Crystal record: Ni2SeO6 (P42/mnm)

The starting structure is that of Cr2TeO6 (P42/mnm), with Cr replaced by Ni, and Te replaced by Se.

VASP relaxed the atoms and the lattice in PBE+U, with PBE PAW potentials (O, Ni_pv, Se), a 520 eV cutoff, Gaussian smearing of 0.05 eV, U = 6.2 eV on Ni d and 5×5×3 k-points along the computed cell's own vectors. r2SCAN was run once at that geometry, with no U, from the same starting spins. The spins are collinear and spin–orbit coupling is left out, so no moment has an orbital part. An atom's moment is the part within a sphere round it, so the atoms' moments needn't add up to the cell's. In a test, such moments on V to Ni lay typically 0.2 to 0.4 μB from measured ordered moments. In a test, a search of spin orders like the one below ended with antiparallel spins for three in four known antiferromagnets, and with parallel ones for seven in eight ferromagnets.

Computing times, on virtual CPUs of a shared server
Method | k-points | Work | Runs | Total CPU time
PBE+U (VASP) | 5×5×3 | 1 cell of 18 atoms, relaxed | 12 | 3.5 h
r2SCAN (VASP) | 5×5×3 | 1 cell of 18 atoms, fixed geometry | 1 | 18 min
A total includes any relaxation, mostly from another method's geometry, and further runs for band edges, spin states, other properties or references, whose cells and meshes can differ.

In a metal, r2SCAN tends to overstate moments. The PBE+U formation energy is against the pure elements, each relaxed by the same method but with no U on Ni. It includes the fitted corrections of Wang et al. (2021) that the Materials Project uses: −0.687 eV for each O and −2.541 eV for each Ni. In a test on known compounds, such values lay typically 0.05 eV per atom from measured enthalpies, and over 0.18 in one case of ten. It doesn't show whether the crystal is stable against other compounds.

The crystal is tetragonal, P42/mnm (No. 136), with a = 4.534 Å, c = 8.801 Å. These and the sites are of the conventional cell, and the computed one has 18 atoms.

Element | Site | Position | Spin moment in PBE+U (μB) | Spin moment in r2SCAN (μB)
O | 4g | 0.2897, 0.7103, 0 | −0.21 | −0.04
O | 8j | 0.1852, 0.1852, 0.1554 | −0.16 | −0.05
Ni | 4e | 0, 0, 0.3331 | 1.57 | 1.14
Se | 2a | 0, 0, 0 | 0.07 | 0.06

Property | Method and value
Net spin moment of the 18-atom cell | PBE+U gives 4.02 μB, r2SCAN gives 4.04 μB
Formation energy | PBE+U gives −0.945 eV/atom
Volume | PBE+U gives 10.05 Å³ per atom

In PBE+U the state given has parallel spins, and no gap or one of under 0.1 eV. Its spins started with sizes of 3 μB on Ni. The crystal was first relaxed from a start with parallel spins, and two other patterns of signs were then tried at that geometry. The first state is the one given. The nearest other had antiparallel spins that cancel, and lay 118 meV per atom of Ni above it. An order that wasn't tried may lie lower. The relaxation kept the symmetry of the atoms and their starting spins. Any distortions of under 0.02 Å were then averaged out.